Ag4Cu4BiSb3 (P-43m)

This crystal was modelled from AgCuSb (F-43m) by replacing 25% of the Sb by Bi in an ordered pattern.

The geometry is from r2SCAN (our DFT code, 500 eV cutoff) under symmetry constraints. Values from the hybrid HSE06 (our DFT code), PBEsol (our DFT code) and the machine-learned potential MACE-MPA-0 follow a separate relaxation.

Computing times, on virtual CPUs of a shared AMD EPYC server
Method | k-points | One run
r2SCAN (our DFT code) | 5×5×5 | 44 s on 1 CPU
PBEsol (our DFT code) | 5×5×5 | 30 s on 1 CPU
r2SCAN+rVV10 (VASP) | 5×5×5 | not given
r2SCAN-L (VASP) | 5×5×5 | not given
HISS (our DFT code) | 5×5×5 | 2.1 min on 8 CPUs
HSE06 (our DFT code) | 5×5×5 | 2.9 min on 8 CPUs
MACE-MPA-0 | n/a | under 1 s on 1 CPU
One run is the wall time to compute the 12-atom cell from scratch, at fixed geometry with those k-points, plus any analysis of its bands, orbitals and charges, which differs between methods.

HSE06 tends to make a metal's bands too wide and its moments too large, so a GGA is often nearer to measurement. The density of states is a broadened average over interpolated bands, and can be 20% or more from the value at the Fermi level itself.

Property | Method and value
Formation energy (eV/atom) | r2SCAN gives 0.074, HSE06 gives 0.033, PBEsol gives 0.069, MACE-MPA-0 gives 0.056
Volume per atom (Å³) | r2SCAN gives 19.87, HSE06 gives 20.13, PBEsol gives 19.32, MACE-MPA-0 gives 20.55
Bulk modulus (GPa) | HSE06 gives 77, PBEsol gives 92, MACE-MPA-0 gives 68
Density of states within 0.4 eV of E_F (states/eV per atom) | r2SCAN gives 0.36, HSE06 gives 0.33, PBEsol gives 0.36

It has no band gap in r2SCAN. It has none in HISS or HSE06 either.

At 0 K, r2SCAN finds no imaginary vibration at the zone centre. In r2SCAN it is unstable against its elements.

The crystal is cubic (P-43m). Its primitive cell in fractional coordinates:
a, b, c = 6.201, 6.201, 6.201 Å; α, β, γ = 90°, 90°, 90°
Cu 0.0063 0.0063 0.0063
Cu 0.0063 0.4937 0.4937
Cu 0.4937 0.0063 0.4937
Cu 0.4937 0.4937 0.0063
Ag 0.25 0.25 0.25
Ag 0.25 0.75 0.75
Ag 0.75 0.25 0.75
Ag 0.75 0.75 0.25
Bi 0.75 0.75 0.75
Sb 0.75 0.25 0.25
Sb 0.25 0.75 0.25
Sb 0.25 0.25 0.75